Relaxed structures: YSc2N3

In YSc2N3, every Sc atom was replaced by Al or Ga. Each began in the structure of YSc2N3, and the atoms and the lattice relaxed within its symmetry.

YSc2N3 (Immm), relaxed in WC (GPAW):
{"group": "Immm", "cell": {"a": 3.247, "b": 4.624, "c": 9.765}, "sites": [["N", "2b", 0, 0.5, 0.5], ["N", "4j", 0, 0.5, 0.1758], ["Sc", "4i", 0, 0, 0.1682], ["Y", "2c", 0, 0, 0.5]]}

YSc2N3 (Immm), relaxed in rev-vdW-DF2 (CP2K):
{"group": "Immm", "cell": {"a": 3.271, "b": 4.662, "c": 9.84}, "sites": [["N", "2b", 0, 0.5, 0.5], ["N", "4j", 0, 0.5, 0.1763], ["Sc", "4i", 0, 0, 0.1684], ["Y", "2c", 0, 0, 0.5]]}

YAl2N3 (Immm), unstable to distortion according to a learned potential, relaxed in PBEsol (VASP):
{"group": "Immm", "cell": {"a": 3.025, "b": 4.57, "c": 9.145}, "sites": [["Al", "4i", 0, 0, 0.1689], ["N", "2b", 0, 0.5, 0.5], ["N", "4j", 0, 0.5, 0.1898], ["Y", "2c", 0, 0, 0.5]]}

YAl2N3 (Immm), unstable to distortion according to a learned potential, relaxed in r2SCAN (VASP):
{"group": "Immm", "cell": {"a": 3.022, "b": 4.589, "c": 9.175}, "sites": [["Al", "4i", 0, 0, 0.1695], ["N", "2b", 0, 0.5, 0.5], ["N", "4j", 0, 0.5, 0.1908], ["Y", "2c", 0, 0, 0.5]]}

YAl2N3 (Immm), unstable to distortion according to a learned potential, relaxed in rev-vdW-DF2 (CP2K):
{"group": "Immm", "cell": {"a": 3.043, "b": 4.618, "c": 9.215}, "sites": [["Al", "4i", 0, 0, 0.1694], ["N", "2b", 0, 0.5, 0.5], ["N", "4j", 0, 0.5, 0.1903], ["Y", "2c", 0, 0, 0.5]]}

YGa2N3 (Immm), unstable to distortion according to a learned potential, relaxed in PBEsol (VASP):
{"group": "Immm", "cell": {"a": 3.115, "b": 4.662, "c": 9.254}, "sites": [["Ga", "4i", 0, 0, 0.1697], ["N", "2b", 0, 0.5, 0.5], ["N", "4j", 0, 0.5, 0.1859], ["Y", "2c", 0, 0, 0.5]]}

YGa2N3 (Immm), unstable to distortion according to a learned potential, relaxed in WC (GPAW):
{"group": "Immm", "cell": {"a": 3.135, "b": 4.635, "c": 9.291}, "sites": [["Ga", "4i", 0, 0, 0.1692], ["N", "2b", 0, 0.5, 0.5], ["N", "4j", 0, 0.5, 0.1841], ["Y", "2c", 0, 0, 0.5]]}

YGa2N3 (Immm), unstable to distortion according to a learned potential, relaxed in r2SCAN (VASP):
{"group": "Immm", "cell": {"a": 3.121, "b": 4.676, "c": 9.309}, "sites": [["Ga", "4i", 0, 0, 0.1701], ["N", "2b", 0, 0.5, 0.5], ["N", "4j", 0, 0.5, 0.1864], ["Y", "2c", 0, 0, 0.5]]}

YGa2N3 (Immm), unstable to distortion according to a learned potential, relaxed in rev-vdW-DF2 (CP2K):
{"group": "Immm", "cell": {"a": 3.157, "b": 4.706, "c": 9.363}, "sites": [["Ga", "4i", 0, 0, 0.1702], ["N", "2b", 0, 0.5, 0.5], ["N", "4j", 0, 0.5, 0.185], ["Y", "2c", 0, 0, 0.5]]}

YAl2N3 (Immm), held on the lattice of YSc2N3, relaxed in PBEsol (VASP):
{"group": "Immm", "cell": {"a": 3.25, "b": 4.629, "c": 9.776}, "sites": [["Al", "4i", 0, 0, 0.1756], ["N", "2b", 0, 0.5, 0.5], ["N", "4j", 0, 0.5, 0.1884], ["Y", "2c", 0, 0, 0.5]]}

YAl2N3 (Immm), held on the lattice of YSc2N3, relaxed in r2SCAN (VASP):
{"group": "Immm", "cell": {"a": 3.276, "b": 4.667, "c": 9.858}, "sites": [["Al", "4i", 0, 0, 0.1774], ["N", "2b", 0, 0.5, 0.5], ["N", "4j", 0, 0.5, 0.1898], ["Y", "2c", 0, 0, 0.5]]}

YAl2N3 (Immm), held on the lattice of YSc2N3, relaxed in rev-vdW-DF2 (CP2K):
{"group": "Immm", "cell": {"a": 3.271, "b": 4.662, "c": 9.839}, "sites": [["Al", "4i", 0, 0, 0.176], ["N", "2b", 0, 0.5, 0.5], ["N", "4j", 0, 0.5, 0.1888], ["Y", "2c", 0, 0, 0.5]]}
